Relaxed structures: SnSi11

One point defect at a time was put into SnSi11: Si vacancy (site 5 of 5); H interstitial; O interstitial. The perfect cell has 36 atoms. Its lattice was held, and the atoms relaxed.

SnSi11 (P31m), relaxed in PBEsol:
{"group": "P31m", "cell": {"a": 6.729, "c": 6.425}, "sites": [["Si", "1a", 0, 0, 0.5343], ["Si", "2b", "1/3", "2/3", 0.5674], ["Si", "2b", "1/3", "2/3", 0.9373], ["Si", "3c", 0, 0.6418, 0.0697], ["Si", "3c", 0, 0.6607, 0.4374], ["Sn", "1a", 0, 0, 0.9351]]}

A neutral Si vacancy (site 5 of 5) in SnSi11 (P31m), 36-atom cell, spin-polarized, relaxed in PBEsol:
{"group": "R3", "cell": {"a": 11.655, "c": 19.274}, "sites": [["Si", "3a", 0, 0, 0.0203], ["Si", "3a", 0, 0, 0.1435], ["Si", "3a", 0, 0, 0.3548], ["Si", "3a", 0, 0, 0.4783], ["Si", "3a", 0, 0, 0.7008], ["Si", "9b", 0.0008, 0.667, 0.6869], ["Si", "9b", 0.0026, 0.6671, 0.4774], ["Si", "9b", 0.0026, 0.3357, 0.4884], ["Si", "9b", 0.208, 0.1161, 0.6467], ["Si", "9b", 0.2107, 0.1082, 0.8505], ["Si", "9b", 0.213, 0.1186, 0.9733], ["Si", "9b", 0.2133, 0.1197, 0.3096], ["Si", "9b", 0.2185, 0.1124, 0.5232], ["Si", "9b", 0.22, 0.7737, 0.8537], ["Sn", "9b", 0.0003, 0.3345, 0.6875]]}

A neutral H interstitial in SnSi11 (P31m), 36-atom cell, relaxed in PBEsol:
37
Lattice="6.7292 0 6.4246 -3.3646 5.8277 6.4246 -3.3646 -5.8277 6.4246" pbc="T T T"
Si 0.007 -0.012 3.379
Sn -0.008 0.015 5.968
H -2.804 4.856 6.602
Si -2.127 -3.619 6.9
Si 1.194 -2.069 6.856
Si -2.412 0.046 6.854
Si 4.197 0.033 6.9
Si 1.166 2.112 6.854
Si -2.044 3.541 6.948
Si -2.229 -3.845 9.241
Si 1.133 -1.963 9.223
Si -2.285 0.011 9.217
Si 4.444 0.008 9.241
Si 1.133 1.984 9.217
Si -2.202 3.814 9.277
Si -0.007 0.013 9.846
Si -3.368 -1.936 10.043
Si 3.361 1.948 10.043
Si 0 -3.868 10.063
Si 3.349 -1.934 10.063
Si -3.38 1.93 10.064
Si 0.019 3.892 10.064
Sn 3.061 -5.302 12.242
Si -0.04 -3.84 12.438
Si -3.353 -1.913 12.408
Si 3.346 -1.886 12.438
Sn -0.012 0.021 12.428
Si 3.333 1.947 12.408
Si -3.371 1.957 12.428
Si -0.009 3.898 12.428
Si 1.195 -2.07 13.301
Si -2.433 0.023 13.282
Si 1.196 2.118 13.282
Si -2.311 0.02 15.634
Si 1.139 2.012 15.634
Si 1.14 -1.974 15.668
Si -0.019 0.033 16.181

A neutral O interstitial in SnSi11 (P31m), 36-atom cell, relaxed in PBEsol:
37
Lattice="6.7292 0 6.4246 -3.3646 5.8277 6.4246 -3.3646 -5.8277 6.4246" pbc="T T T"
Si 0.099 0 3.464
Sn 0.085 0.026 6.023
Si 3.432 1.92 6.467
Si -2.121 -3.763 6.784
Si 1.278 -2.084 6.787
Si -2.338 -0.024 6.869
Si -2.096 3.761 6.868
Si 1.208 2.09 7.026
Si 4.402 -0.066 7.091
Si -2.215 -3.861 9.115
Si 1.227 -1.937 9.12
Si -2.222 -0.017 9.234
Si -2.146 3.851 9.237
Si 4.532 -0.052 9.404
Si 1.176 1.979 9.355
Si 0.068 -3.908 9.672
Si 0.06 -0.027 9.86
Si -3.305 1.938 10.037
Si -3.278 -1.973 10.071
Si 3.385 -1.983 10.103
Si 3.427 1.928 10.135
Si 0.071 3.931 10.082
O 0.151 -4.081 11.28
Si -3.298 -1.993 12.428
Sn 0.099 -0.035 12.417
Si -3.304 1.929 12.403
Si 0.083 3.927 12.45
Si 3.388 -1.956 12.46
Si 3.422 1.939 12.503
Si -2.328 -0.041 13.163
Si 1.24 2.088 13.295
Si 1.291 -2.044 13.451
Si -2.192 -0.059 15.483
Si 1.187 1.967 15.662
Si 1.208 -1.961 15.778
Si 0.025 0.005 16.293
Sn -0.008 -0.011 18.858
